Relaxed structures: AgBi2S3F

In AgBi2S3F, one S atom in 12 (6-fold site) was replaced by P or As. All runs used one cell of 28 atoms, in which the atoms and the lattice relaxed.

AgBi2S3F (P21/m), relaxed in vdW-DF3-opt2 (Quantum ESPRESSO):
{"group": "P2_1/m", "cell": {"a": 7.386, "b": 3.949, "c": 10.704, "beta": 106.69}, "sites": [["Ag", "2e", 0.0406, 0.25, 0.4083], ["Bi", "2e", 0.2172, 0.25, 0.9454], ["Bi", "2e", 0.4955, 0.75, 0.6706], ["F", "2e", 0.3975, 0.75, 0.0635], ["S", "2e", 0.0411, 0.25, 0.1497], ["S", "2e", 0.2273, 0.25, 0.6791], ["S", "2e", 0.3004, 0.75, 0.4241]]}

AgBi2S3F (P21/m), relaxed in r2SCAN+D3(BJ)+SOC (our DFT code):
{"group": "P2_1/m", "cell": {"a": 7.457, "b": 3.935, "c": 10.556, "beta": 106.56}, "sites": [["Ag", "2e", 0.0466, 0.25, 0.4081], ["Bi", "2e", 0.2179, 0.25, 0.9485], ["Bi", "2e", 0.4862, 0.75, 0.67], ["F", "2e", 0.3953, 0.75, 0.0697], ["S", "2e", 0.0345, 0.25, 0.1477], ["S", "2e", 0.2215, 0.25, 0.6759], ["S", "2e", 0.3051, 0.75, 0.4212]]}

AgBi2S3F (P21/m), relaxed in HSE06 (our DFT code) (doubtful: it relaxed to a cell whose proportions differ from the given one's by over 8%):
{"group": "P2_1/m", "cell": {"a": 7.179, "b": 3.955, "c": 11.515, "beta": 104.8}, "sites": [["Ag", "2e", 0.0286, 0.25, 0.3821], ["Bi", "2e", 0.2122, 0.25, 0.9471], ["Bi", "2e", 0.4846, 0.75, 0.6552], ["F", "2e", 0.3824, 0.75, 0.0366], ["S", "2e", 0.0526, 0.25, 0.1408], ["S", "2e", 0.2443, 0.25, 0.6946], ["S", "2e", 0.2887, 0.75, 0.435]]}

AgBi2S3F (P21/m), relaxed in LDA (CP2K):
{"group": "P2_1/m", "cell": {"a": 7.341, "b": 3.898, "c": 10.376, "beta": 106.68}, "sites": [["Ag", "2e", 0.0459, 0.25, 0.4095], ["Bi", "2e", 0.2217, 0.25, 0.9474], ["Bi", "2e", 0.4927, 0.75, 0.6735], ["F", "2e", 0.4059, 0.75, 0.0729], ["S", "2e", 0.0331, 0.25, 0.1518], ["S", "2e", 0.2202, 0.25, 0.6746], ["S", "2e", 0.2998, 0.75, 0.4207]]}

P substituting for S (6-fold site) in AgBi2S3F (P21/m), 1 in 12, relaxed in r2SCAN (our DFT code):
28
Lattice="0 7.9083 0 7.4387 -3.9542 -0.089 -4.4262 0 -10.2867" pbc="T T T"
Bi 1.258 1.009 -9.804
Bi 1.258 4.923 -9.804
F -1.661 1.083 -9.74
F -1.661 4.848 -9.74
S 2.911 -0.989 -8.863
S 2.825 2.966 -8.819
S 0.399 0.963 -7.019
S 0.399 4.969 -7.019
Bi -1.56 2.966 -6.852
Bi -1.58 6.92 -6.869
Ag 2.14 2.966 -6.178
S 4.035 -2.941 -6.054
Ag 2.117 -0.989 -6.092
S 4.035 0.963 -6.054
S -0.994 6.92 -4.365
S -0.906 2.966 -4.348
Ag 0.86 0.92 -4.14
Ag 0.86 5.011 -4.14
Bi 4.535 -2.918 -3.518
Bi 4.535 0.941 -3.518
P 2.558 -0.989 -3.39
S 2.646 2.966 -3.445
S 0.123 0.953 -1.497
S 0.123 4.978 -1.497
F 4.663 -0.989 -0.691
Bi 1.799 -0.989 -0.648
F 4.72 2.966 -0.636
Bi 1.741 2.966 -0.521

P substituting for S (6-fold site) in AgBi2S3F (P21/m), 1 in 12, relaxed in PBEsol (our DFT code):
28
Lattice="0 7.84 0 7.3282 -3.92 -0.1102 -4.3284 0 -10.0652" pbc="T T T"
Bi 1.244 0.995 -9.587
Bi 1.244 4.885 -9.587
F -1.57 1.042 -9.492
F -1.57 4.838 -9.492
S 2.885 -0.98 -8.647
S 2.83 2.94 -8.627
S 0.434 0.97 -6.841
Bi -1.556 2.94 -6.761
S 0.434 4.91 -6.841
Bi -1.574 6.86 -6.754
S 3.97 -2.928 -5.955
Ag 2.119 -0.98 -5.989
S 3.97 0.968 -5.955
Ag 2.123 2.94 -6.04
S -0.872 2.94 -4.249
S -0.949 6.86 -4.245
Ag 0.871 0.928 -4.084
Ag 0.871 4.952 -4.084
Bi 4.522 -2.883 -3.419
P 2.511 -0.98 -3.378
Bi 4.522 0.923 -3.419
S 2.597 2.94 -3.383
S 0.118 0.959 -1.498
S 0.118 4.921 -1.498
F 4.562 -0.98 -0.746
F 4.608 2.94 -0.681
Bi 1.8 -0.98 -0.643
Bi 1.734 2.94 -0.558

P substituting for S (6-fold site) in AgBi2S3F (P21/m), 1 in 12, relaxed in vdW-DF3-opt2 (Quantum ESPRESSO):
28
Lattice="0 7.8926 0 7.4433 -3.9463 -0.1003 -4.4109 0 -10.0906" pbc="T T T"
Bi 1.244 1.002 -9.614
Bi 1.244 4.917 -9.614
F -1.611 1.054 -9.468
F -1.611 4.865 -9.468
S 2.886 -0.987 -8.663
S 2.83 2.96 -8.639
S 0.409 0.975 -6.875
S 0.409 4.944 -6.875
Bi -1.59 2.96 -6.79
Bi -1.61 6.906 -6.792
S 4.039 -2.95 -5.956
Ag 2.155 -0.987 -5.997
S 4.039 0.977 -5.956
Ag 2.143 2.96 -6.023
S -0.906 2.96 -4.259
S -0.986 6.906 -4.264
Ag 0.876 0.93 -4.11
Ag 0.876 4.99 -4.11
Bi 4.589 -2.905 -3.396
P 2.57 -0.987 -3.362
Bi 4.589 0.931 -3.396
S 2.656 2.96 -3.356
S 0.147 0.966 -1.497
S 0.147 4.954 -1.497
F 4.642 -0.987 -0.793
F 4.681 2.96 -0.725
Bi 1.83 -0.987 -0.632
Bi 1.769 2.96 -0.549

P substituting for S (6-fold site) in AgBi2S3F (P21/m), 1 in 12, relaxed in r2SCAN+D3(BJ)+SOC (our DFT code):
28
Lattice="0 7.8715 0 7.4754 -3.9357 -0.0755 -4.4635 0 -10.0238" pbc="T T T"
Bi 1.224 1.008 -9.553
Bi 1.224 4.896 -9.553
F -1.675 1.125 -9.329
F -1.675 4.778 -9.329
S 2.865 -0.984 -8.622
S 2.76 2.952 -8.563
S 0.416 0.948 -6.795
S 0.416 4.956 -6.795
Bi -1.57 2.952 -6.722
Bi -1.586 6.888 -6.74
Ag 2.169 -0.984 -5.964
Ag 2.178 2.952 -5.988
S 4.069 -2.918 -5.916
S 4.069 0.951 -5.916
S -0.948 2.952 -4.201
S -1.036 6.888 -4.226
Ag 0.822 0.922 -4.061
Ag 0.822 4.981 -4.061
Bi 4.538 -2.9 -3.361
Bi 4.538 0.932 -3.361
S 2.624 2.952 -3.382
P 2.545 -0.984 -3.337
S 0.176 0.941 -1.464
S 0.176 4.963 -1.464
F 4.669 -0.984 -0.822
F 4.722 2.952 -0.736
Bi 1.847 -0.984 -0.639
Bi 1.786 2.952 -0.49

P substituting for S (6-fold site) in AgBi2S3F (P21/m), 1 in 12, relaxed in LDA (CP2K):
28
Lattice="0 7.788 0 7.3708 -3.894 -0.08 -4.393 0 -9.8486" pbc="T T T"
Bi 1.186 0.987 -9.387
Bi 1.186 4.854 -9.387
F -1.575 1.035 -9.171
F -1.575 4.806 -9.171
S 2.791 -0.974 -8.418
S 2.736 2.921 -8.399
S 0.415 0.963 -6.668
S 0.415 4.878 -6.668
Bi -1.578 2.921 -6.644
Bi -1.598 6.815 -6.643
Ag 2.135 -0.974 -5.854
Ag 2.128 2.921 -5.87
S 3.97 -2.911 -5.816
S 3.97 0.964 -5.816
S -0.909 2.921 -4.127
S -0.98 6.815 -4.135
Ag 0.832 0.922 -4.015
Ag 0.832 4.919 -4.015
Bi 4.514 -2.862 -3.272
P 2.519 -0.974 -3.29
Bi 4.514 0.915 -3.272
S 2.582 2.921 -3.295
S 0.192 0.955 -1.479
S 0.192 4.886 -1.479
F 4.584 -0.974 -0.839
F 4.587 2.921 -0.755
Bi 1.842 -0.973 -0.594
Bi 1.782 2.921 -0.521

As substituting for S (6-fold site) in AgBi2S3F (P21/m), 1 in 12, relaxed in r2SCAN (our DFT code):
28
Lattice="0 7.9251 0 7.3923 -3.9625 -0.1347 -4.3348 0 -10.4476" pbc="T T T"
Bi 1.295 1.008 -9.973
Bi 1.295 4.936 -9.973
F -1.663 1.115 -9.866
F -1.663 4.829 -9.866
S 2.983 -0.991 -9.071
S 2.879 2.972 -8.994
S 0.451 0.963 -7.21
S 0.451 4.98 -7.21
Bi -1.521 2.972 -6.997
Bi -1.517 6.934 -7.01
Ag 2.151 2.972 -6.309
S 4.051 -2.942 -6.206
Ag 2.106 -0.991 -6.212
S 4.051 0.961 -6.206
S -0.818 2.972 -4.495
S -0.851 6.934 -4.51
Ag 0.904 0.979 -4.212
Ag 0.904 4.965 -4.212
Bi 4.61 -2.964 -3.683
Bi 4.61 0.983 -3.683
S 2.714 2.972 -3.546
As 2.59 -0.991 -3.403
S 0.082 0.946 -1.522
S 0.082 4.998 -1.522
Bi 1.714 -0.991 -0.597
F 4.575 -0.991 -0.558
F 4.629 2.972 -0.585
Bi 1.707 2.972 -0.523

As substituting for S (6-fold site) in AgBi2S3F (P21/m), 1 in 12, relaxed in PBEsol (our DFT code):
28
Lattice="0 7.8635 0 7.3342 -3.9317 -0.1302 -4.3012 0 -10.1191" pbc="T T T"
Bi 1.27 0.998 -9.651
Bi 1.27 4.899 -9.651
F -1.576 1.069 -9.538
F -1.576 4.828 -9.538
S 2.927 -0.983 -8.729
S 2.847 2.949 -8.666
S 0.454 0.973 -6.905
S 0.454 4.924 -6.905
Bi -1.548 2.949 -6.812
Bi -1.548 6.881 -6.798
Ag 2.131 -0.983 -6.093
Ag 2.149 2.949 -6.081
S 4.001 -2.933 -6.005
S 4.001 0.967 -6.005
S -0.849 2.949 -4.299
S -0.877 6.881 -4.299
Ag 0.873 0.981 -4.146
Ag 0.873 4.916 -4.146
Bi 4.59 -2.928 -3.477
Bi 4.59 0.962 -3.477
As 2.529 -0.983 -3.363
S 2.641 2.949 -3.423
S 0.104 0.951 -1.502
S 0.104 4.947 -1.502
F 4.607 2.949 -0.677
Bi 1.767 -0.983 -0.575
F 4.537 -0.983 -0.649
Bi 1.719 2.949 -0.577

As substituting for S (6-fold site) in AgBi2S3F (P21/m), 1 in 12, relaxed in vdW-DF3-opt2 (Quantum ESPRESSO):
28
Lattice="0 7.9135 0 7.4552 -3.9568 -0.1176 -4.3904 0 -10.141" pbc="T T T"
Bi 1.266 1.004 -9.675
Bi 1.266 4.931 -9.675
F -1.624 1.081 -9.505
F -1.624 4.855 -9.505
S 2.924 -0.989 -8.741
S 2.84 2.968 -8.673
S 0.427 0.975 -6.939
S 0.427 4.96 -6.939
Bi -1.58 2.968 -6.841
Bi -1.586 6.924 -6.835
Ag 2.163 -0.989 -6.087
Ag 2.172 2.968 -6.064
S 4.074 -2.953 -6.003
S 4.074 0.975 -6.003
S -0.884 2.968 -4.308
S -0.916 6.924 -4.317
Ag 0.879 0.982 -4.163
Ag 0.879 4.953 -4.163
Bi 4.658 -2.949 -3.451
Bi 4.658 0.97 -3.451
S 2.702 2.968 -3.394
As 2.589 -0.989 -3.341
S 0.136 0.958 -1.502
S 0.136 4.977 -1.502
F 4.618 -0.989 -0.699
F 4.685 2.968 -0.724
Bi 1.798 -0.989 -0.556
Bi 1.752 2.968 -0.564

As substituting for S (6-fold site) in AgBi2S3F (P21/m), 1 in 12, relaxed in r2SCAN+D3(BJ)+SOC (our DFT code):
28
Lattice="0 7.8907 0 7.4966 -3.9454 -0.0896 -4.4528 0 -10.0622" pbc="T T T"
Bi 1.245 1.01 -9.605
Bi 1.245 4.909 -9.605
F -1.682 1.142 -9.368
F -1.682 4.777 -9.368
S 2.898 -0.986 -8.685
S 2.771 2.959 -8.588
S 0.432 0.947 -6.841
Bi -1.565 2.959 -6.755
S 0.432 4.971 -6.841
Bi -1.563 6.904 -6.771
Ag 2.186 -0.986 -6.051
S 4.106 -2.921 -5.95
S 4.106 0.949 -5.95
Ag 2.207 2.959 -6.021
S -0.983 6.904 -4.262
S -0.932 2.959 -4.234
Ag 0.816 0.97 -4.101
Ag 0.816 4.948 -4.101
Bi 4.6 -2.941 -3.399
Bi 4.6 0.968 -3.399
S 2.667 2.959 -3.415
As 2.557 -0.986 -3.321
S 0.168 0.935 -1.464
S 0.168 4.983 -1.464
F 4.669 -0.986 -0.75
F 4.743 2.959 -0.75
Bi 1.82 -0.986 -0.563
Bi 1.771 2.959 -0.502

As substituting for S (6-fold site) in AgBi2S3F (P21/m), 1 in 12, relaxed in LDA (CP2K):
28
Lattice="0 7.8112 0 7.3897 -3.9056 -0.0886 -4.3881 0 -9.8782" pbc="T T T"
Bi 1.199 0.99 -9.425
Bi 1.199 4.868 -9.425
F -1.575 1.062 -9.2
F -1.575 4.797 -9.2
S 2.819 -0.976 -8.472
S 2.731 2.929 -8.407
S 0.424 0.958 -6.703
Bi -1.575 2.929 -6.675
S 0.424 4.901 -6.703
Bi -1.589 6.835 -6.666
Ag 2.14 -0.976 -5.933
Ag 2.153 2.929 -5.888
S 3.999 -2.911 -5.839
S 3.999 0.958 -5.839
S -0.896 2.929 -4.157
S -0.939 6.835 -4.167
Ag 0.818 0.964 -4.049
Ag 0.818 4.895 -4.049
Bi 4.568 -2.902 -3.301
As 2.53 -0.976 -3.266
Bi 4.568 0.949 -3.301
S 2.62 2.929 -3.321
S 0.192 0.946 -1.478
S 0.192 4.912 -1.478
F 4.573 -0.976 -0.761
F 4.609 2.929 -0.771
Bi 1.827 -0.976 -0.522
Bi 1.773 2.929 -0.538
